Relaxed structures: NbB2

In NbB2, every B atom was replaced by Al or P. Each began in the structure of NbB2, and the atoms and the lattice relaxed within its symmetry.

NbAl2 (P6/mmm), relaxed in LDA (our DFT code):
{"group": "P6/mmm", "cell": {"a": 4.413, "c": 2.785}, "sites": [["Al", "2d", "1/3", "2/3", 0.5], ["Nb", "1a", 0, 0, 0]]}

NbAl2 (P6/mmm), relaxed in vdW-DF3-opt2 (Quantum ESPRESSO):
{"group": "P6/mmm", "cell": {"a": 4.464, "c": 2.813}, "sites": [["Al", "2d", "1/3", "2/3", 0.5], ["Nb", "1a", 0, 0, 0]]}

NbAl2 (P6/mmm), relaxed in SCAN (GPAW):
{"group": "P6/mmm", "cell": {"a": 4.456, "c": 2.81}, "sites": [["Al", "2d", "1/3", "2/3", 0.5], ["Nb", "1a", 0, 0, 0]]}

NbAl2 (P6/mmm), relaxed in HSE06 (our DFT code):
{"group": "P6/mmm", "cell": {"a": 4.467, "c": 2.796}, "sites": [["Al", "2d", "1/3", "2/3", 0.5], ["Nb", "1a", 0, 0, 0]]}

NbP2 (P6/mmm), unstable to distortion according to a learned potential, relaxed in r2SCAN (our DFT code):
{"group": "P6/mmm", "cell": {"a": 4.156, "c": 2.96}, "sites": [["Nb", "1a", 0, 0, 0], ["P", "2d", "1/3", "2/3", 0.5]]}

NbP2 (P6/mmm), unstable to distortion according to a learned potential, relaxed in LDA (our DFT code):
{"group": "P6/mmm", "cell": {"a": 4.116, "c": 2.885}, "sites": [["Nb", "1a", 0, 0, 0], ["P", "2d", "1/3", "2/3", 0.5]]}

NbP2 (P6/mmm), unstable to distortion according to a learned potential, relaxed in vdW-DF3-opt2 (Quantum ESPRESSO):
{"group": "P6/mmm", "cell": {"a": 4.183, "c": 2.924}, "sites": [["Nb", "1a", 0, 0, 0], ["P", "2d", "1/3", "2/3", 0.5]]}

NbP2 (P6/mmm), unstable to distortion according to a learned potential, relaxed in SCAN (GPAW):
{"group": "P6/mmm", "cell": {"a": 4.177, "c": 2.917}, "sites": [["Nb", "1a", 0, 0, 0], ["P", "2d", "1/3", "2/3", 0.5]]}

NbP2 (P6/mmm), unstable to distortion according to a learned potential, relaxed in HSE06 (our DFT code):
{"group": "P6/mmm", "cell": {"a": 4.131, "c": 2.927}, "sites": [["Nb", "1a", 0, 0, 0], ["P", "2d", "1/3", "2/3", 0.5]]}
